Orthorhombic TeSeI4 from first principles

The starting structure is that of TeI2 (P4_2/mnm), with half of the Te replaced by Se in one ordered arrangement.

How was it computed?
rev-vdW-DF2: plane-wave DFT (VASP), gave the structure
HSE06@PBE: hybrid DFT (GPAW), at the rev-vdW-DF2 geometry
SCAN: meta-GGA DFT (GPAW), at the rev-vdW-DF2 geometry

Computing times, on virtual CPUs of a shared server
Method | k-points | One run
rev-vdW-DF2 (VASP) | 5×5×10 | not given
SCAN (GPAW) | 5×5×10 | 8 min on 2 CPUs
HSE06@PBE (GPAW) | 3×3×6 | 3.7 min on 2 CPUs
One run is the wall time to compute the 6-atom cell from scratch, at fixed geometry with those k-points, plus any analysis of its bands, orbitals and charges, which differs between methods.

A machine-learned potential finds that this structure, once disturbed, distorts and gains at least 24 meV per atom. The HSE06@PBE k-mesh misses a band edge, which was reached by a step of 0.40 eV along the rev-vdW-DF2 bands. Spin-orbit coupling is left out of the properties listed below, though the crystal holds I and Te. The formation energy's elemental references include the I2 molecule. A review of the runs doubts the band gap from HSE06@PBE (GPAW), as the step to a band edge, which was taken from another method's bands, may not hold here.

What does the calculation predict?
Property | Method and value
Band gap (eV) | rev-vdW-DF2 gives 0.52, HSE06@PBE gives 1.02, SCAN gives 0.66
Formation energy (eV/atom) | rev-vdW-DF2 gives −0.222
Volume per atom (Å³) | rev-vdW-DF2 gives 43.77
Harmonic-mean hole mass (m_e) | rev-vdW-DF2 gives 0.41

In rev-vdW-DF2 the gap is direct; the valence edge is mainly Te p and I p; the conduction edge is mainly Se p and I p.

Where are the atoms?
data_TeSeI4
_symmetry_space_group_name_H-M 'Cmmm'
_symmetry_Int_Tables_number 65
_cell_length_a 11.391
_cell_length_b 11.549
_cell_length_c 3.993
_cell_angle_alpha 90
_cell_angle_beta 90
_cell_angle_gamma 90
loop_
_atom_site_label
_atom_site_fract_x
_atom_site_fract_y
_atom_site_fract_z
Se1 0 0 0
Te1 0 0.5 0.5
I1 0 0.3068 0
I2 0.1791 0 0.5

Te has 6 I at 2.99 to 3.66 Å; Se has 4 I at 2.85 Å.